MgPbZr2O6 (Pmm2)

This crystal was built from CaPbZr2O6 (Pmm2; itself made from PbZrO3 by substitution) by replacing Ca by Mg.

We optimised the atoms and lattice with plane-wave PBEsol in VASP, keeping the symmetry. We then ran the hybrid HSE06@PBE (GPAW) on the result. For comparison we relaxed it with the machine-learned potential SevenNet-0.

Computing times, on virtual CPUs of a shared server
Method | k-points | One run
PBEsol (VASP) | 7×5×5 | not given
HSE06@PBE (GPAW) | 4×3×3 | 4.7 min on 4 CPUs
SevenNet-0 | n/a | under 1 s on 1 CPU
One run is the wall time to compute the 10-atom cell from scratch, at fixed geometry with those k-points, plus any analysis of its bands, orbitals and charges, which differs between methods.

A machine-learned potential finds that this structure, once disturbed, distorts and gains at least 100 meV per atom. The HSE06@PBE k-mesh misses a band edge, which was reached by a step of 0.48 eV along the PBEsol bands. Spin-orbit coupling is left out of the properties listed below, though the crystal holds Pb.

The crystal is orthorhombic (Pmm2). Its primitive cell in POSCAR format:
MgPbZr2O6
1.0
4.0155 0 0
0 5.7835 0
0 0 6.1212
O Mg Zr Pb
6 1 2 1
Direct
0.5 0.7206 0.3137
0.5 0.2794 0.3137
0 0 0.5695
0.5 0.2319 0.8035
0.5 0.7681 0.8035
0 0.5 0.0636
0 0.5 0.3806
0.5 0 0.5097
0.5 0.5 0.0066
0 0 0.9497

Property | Method and value
Band gap (eV) | PBEsol gives 2.73, HSE06@PBE gives 3.96
Formation energy (eV/atom) | PBEsol gives −2.696, SevenNet-0 gives −2.576
Volume per atom (Å³) | PBEsol gives 14.22, SevenNet-0 gives 14.92
Harmonic-mean electron mass (m_e) | PBEsol gives 0.547
Harmonic-mean hole mass (m_e) | PBEsol gives 1.64

In PBEsol the gap is indirect; the valence edge is mainly O p and Pb s.

At 0 K, SevenNet-0 finds it unstable, with imaginary vibration at the zone centre (down to 163i cm⁻¹).